Relaxed structures: InSe3

Sheets with different numbers of (010) layers were taken from layered InSe3, stacked as in the bulk. Each sheet stands free in vacuum, and its atoms and in-plane lattice relaxed.

InSe3 (P1), relaxed in HSE06+D3 (VASP):
8
Lattice="4.1157 -0.0103 -0.0002 1.509 6.8706 0.0277 1.8116 2.776 8.4066" pbc="T T T"
Se 2.051 1.648 0.499
Se 1.474 5.06 1.837
Se 2.11 1.696 2.864
In 3.554 6.017 3.236
Se 3.197 5.278 5.669
Se 1.567 2.182 5.937
Se 5.858 7.093 6.079
In 5.921 2.807 8.401

InSe3 (P1), relaxed in rVV10 (our DFT code):
8
Lattice="4.1419 0.008 -0.0282 1.5487 6.8215 0.0802 1.7786 2.8376 8.4768" pbc="T T T"
Se 2.098 1.778 0.496
Se 1.551 4.984 1.869
Se 2.201 1.766 2.942
In 3.654 5.976 3.314
Se 3.157 5.173 5.787
Se 1.432 2.266 5.914
Se 5.764 7.065 6.141
In 1.803 2.932 8.436

InSe3 (P1), relaxed in r2SCAN+D3(BJ)-ATM (our DFT code):
8
Lattice="4.0981 -0.0165 -0.008 1.492 6.836 0.0334 1.7837 2.7708 8.3679" pbc="T T T"
Se 2.075 1.688 0.489
Se 1.478 5.037 1.825
Se 2.141 1.714 2.873
In 3.557 5.996 3.235
Se 3.118 5.187 5.648
Se 1.484 2.174 5.89
Se 5.751 7.017 6.052
In 1.805 2.839 8.351

A sheet of InSe3 (P1), 1 layer, relaxed in HSE06+D3 (VASP):
8
Lattice="4.126 -0.0329 0 -1.7916 8.8179 0 0 0 17.9" pbc="T T F"
Se 0.899 7.083 6.646
Se 2.57 3.37 7.549
In 0.495 5.015 8.102
Se 2.381 7.963 8.266
In 2.548 2.173 9.835
Se 1.005 8.472 10.126
Se 0.484 5.393 10.654
Se 0.503 3.106 11.249

A sheet of InSe3 (P1), 1 layer, relaxed in rVV10 (our DFT code):
8
Lattice="4.1358 -0.064 0 -1.862 8.8209 0 0 0 17.9" pbc="T T F"
Se 0.924 7.131 6.582
Se 2.473 3.278 7.491
In 0.407 5.008 8.052
Se -1.643 8.02 8.255
In 2.434 2.11 9.867
Se 1.073 8.383 10.207
Se 0.389 5.463 10.649
Se 0.398 3.112 11.325

A sheet of InSe3 (P1), 1 layer, relaxed in r2SCAN+D3(BJ) (our DFT code):
8
Lattice="4.1007 -0.0356 0 -1.7872 8.7267 0 0 0 17.9" pbc="T T F"
Se 0.941 7.036 6.623
Se 2.51 3.326 7.53
In 0.444 4.989 8.103
Se 2.442 7.874 8.274
In 2.483 2.131 9.821
Se 1.059 8.348 10.163
Se 0.454 5.362 10.659
Se 0.453 3.053 11.255

A sheet of InSe3 (P1), 1 layer, relaxed in r2SCAN+D3(BJ)-ATM (our DFT code):
8
Lattice="4.1028 -0.0354 0 -1.7874 8.7425 0 0 0 17.9" pbc="T T F"
Se 0.938 7.046 6.627
Se 2.515 3.334 7.531
In 0.449 4.995 8.102
Se 2.44 7.887 8.276
In 2.488 2.137 9.82
Se 1.053 8.368 10.161
Se 0.454 5.369 10.658
Se 0.457 3.061 11.253

A sheet of InSe3 (P1), 2 layers, relaxed in HSE06+D3 (VASP):
16
Lattice="4.121 -0.0267 0 -1.7755 8.8375 0 0 0 24.3385" pbc="T T F"
Se 0.993 7.169 6.572
Se 2.648 3.427 7.481
In 0.577 5.082 7.996
Se 2.462 8.053 8.199
In 2.629 2.255 9.789
Se 1.105 8.567 10.073
Se 0.536 5.5 10.54
Se 0.581 3.225 11.181
Se 1.013 0.389 13.139
Se 0.954 5.525 14.092
In -1.119 7.159 14.61
Se 2.493 1.307 14.745
In 0.928 4.345 16.382
Se 1.125 1.816 16.61
Se -1.139 7.564 17.163
Se 3.003 5.26 17.792

A sheet of InSe3 (P1), 2 layers, relaxed in rVV10 (our DFT code):
16
Lattice="4.1374 -0.0363 0 -1.8029 8.8806 0 0 0 24.3385" pbc="T T F"
Se 1.085 7.243 6.565
Se 2.626 3.355 7.461
In 0.557 5.085 7.981
Se -1.511 8.108 8.253
In 2.598 2.221 9.863
Se 1.208 8.529 10.216
Se 0.456 5.588 10.567
Se 0.544 3.255 11.301
Se 1.056 0.411 12.975
Se 0.845 5.514 14.021
In -1.238 7.222 14.541
Se 2.628 1.317 14.644
In 0.812 4.345 16.391
Se 1.232 1.766 16.601
Se -1.25 7.695 17.138
Se 2.903 5.323 17.845

A sheet of InSe3 (P1), 2 layers, relaxed in r2SCAN+D3(BJ) (our DFT code):
16
Lattice="4.0937 -0.0228 0 -1.7559 8.7655 0 0 0 24.3385" pbc="T T F"
Se 1.06 7.128 6.578
Se 2.617 3.383 7.504
In 0.558 5.056 8.021
Se -1.552 8.007 8.231
In 2.591 2.232 9.829
Se 1.181 8.473 10.137
Se 0.507 5.495 10.565
Se 0.556 3.207 11.234
Se 1.04 0.38 13.055
Se 0.9 5.48 14.063
In -1.167 7.128 14.592
Se 2.538 1.29 14.686
In 0.868 4.299 16.354
Se 1.173 1.771 16.584
Se -1.164 7.532 17.148
Se 2.931 5.213 17.783

A sheet of InSe3 (P1), 2 layers, relaxed in r2SCAN+D3(BJ)-ATM (our DFT code):
16
Lattice="4.0995 -0.023 0 -1.7587 8.7828 0 0 0 24.3385" pbc="T T F"
Se 1.041 7.138 6.569
Se 2.604 3.394 7.494
In 0.542 5.065 8.011
Se -1.576 8.021 8.219
In 2.58 2.237 9.816
Se 1.163 8.495 10.123
Se 0.491 5.501 10.556
Se 0.542 3.213 11.221
Se 1.051 0.383 13.073
Se 0.926 5.491 14.071
In -1.143 7.138 14.6
Se 2.551 1.292 14.704
In 0.893 4.309 16.362
Se 1.181 1.78 16.597
Se -1.147 7.542 17.157
Se 2.958 5.223 17.79
